Cs2Rb2AgAuP2 (C2)

Cs2Rb2AgAuP2 was derived from CsRbAuP (Ama2) by replacing 50% of the Au by Ag in an ordered pattern.

How was it computed?
Structure relaxed by HSE06 in the program VASP. Also run on that structure: WC+SOC (GPAW). Relaxed separately: r2SCAN (VASP) and the machine-learned potential PET-OMat-S+D3(BJ).

Computing times, on virtual CPUs of a shared Intel Xeon server
Method | k-points | One run
HSE06 (VASP) | 2×2×2 | not given
r2SCAN (VASP) | 4×4×4 | not given
WC+SOC (GPAW) | 4×4×4 | 2.3 min on 2 CPUs
r2SCAN (GPAW) | 4×4×4 | 3 min on 6 CPUs
DD-RSH-CAM (VASP) | 2×2×2 | not given
PET-OMat-S+D3(BJ) | n/a | under 1 s on 1 CPU
One run is the wall time to compute the 8-atom cell from scratch, at fixed geometry with those k-points, plus any analysis of its bands, orbitals and charges, which differs between methods. One run of DD-RSH-CAM (VASP) leaves out the run for its permittivity. Semilocal runs correct the energies, forces and stresses of HSE06 (VASP) for a coarse k-mesh, and a single run's time leaves them out.

The formation energy's elemental references include orthorhombic P. The HSE06 k-mesh is coarse, which can put its gap about 0.1 eV off.

Where are the atoms?
The crystal is monoclinic (C2). Its primitive cell in fractional coordinates:
a, b, c = 6.418, 6.636, 6.636 Å; α, β, γ = 72.86°, 89.85°, 90.15°
P 0.2542 0.1011 0.5639
P 0.7458 0.5639 0.1011
Rb 0.2541 0.5121 0.8033
Rb 0.7459 0.8033 0.5121
Cs 0.2506 0.8551 0.1421
Cs 0.7494 0.1421 0.8551
Ag 0 0.3276 0.3276
Au 0.5 0.3265 0.3265

What does the calculation predict?
Property | HSE06 | r2SCAN | WC+SOC | PET-OMat-S+D3(BJ)
Band gap (eV) | 1.65 | 1.25 | 0.94 | n/a
Formation energy (eV/atom) | −0.399 | −0.490 | n/a | −0.377
Volume per atom (Å³) | 33.75 | 33.26 | n/a | 32.16
Bulk modulus (GPa) | 19 | 21 | n/a | 20
Harmonic-mean electron mass (m_e) | n/a | 0.471 | 0.469 | n/a
Harmonic-mean hole mass (m_e) | n/a | 1.73 | 1.69 | n/a

In HSE06 the gap is direct. Local-orbital BLYP in the program SIESTA disagrees on the harmonic-mean electron mass, giving 0.313 m_e.

What is known of its stability?
At 0 K, PBEsol in the program VASP finds no imaginary vibration at the zone centre.